Relaxed structures: NaAu2

The amount of Pt in NaAu2 was varied, by putting it in place of one Au atom in cells of 24 and 6 atoms. In each cell the atoms and the lattice relaxed.

NaAu2 (Fd-3m), relaxed in PBE (GPAW):
{"group": "Fd-3m", "origin": 2, "cell": {"a": 7.973}, "sites": [["Au", "16c", 0, 0, 0], ["Na", "8b", 0.125, 0.125, 0.625]]}

Pt substituting for Au in NaAu2 (Fd-3m), 6.25% Pt, relaxed in PBE (GPAW):
{"group": "R-3m", "cell": {"a": 11.268, "c": 13.712}, "sites": [["Au", "9e", 0, 0.5, 0], ["Au", "18g", 0, 0.2493, 0.5], ["Au", "18h", 0.0836, 0.1673, 0.1624], ["Na", "6c", 0, 0, 0.3729], ["Na", "18h", 0.0044, 0.5022, 0.6251], ["Pt", "3a", 0, 0, 0]]}

Pt substituting for Au in NaAu2 (Fd-3m), 25% Pt, relaxed in PBE (GPAW):
{"group": "R-3m", "cell": {"a": 5.626, "c": 13.405}, "sites": [["Au", "9d", 0, 0.5, 0.5], ["Na", "6c", 0, 0, 0.3728], ["Pt", "3a", 0, 0, 0]]}
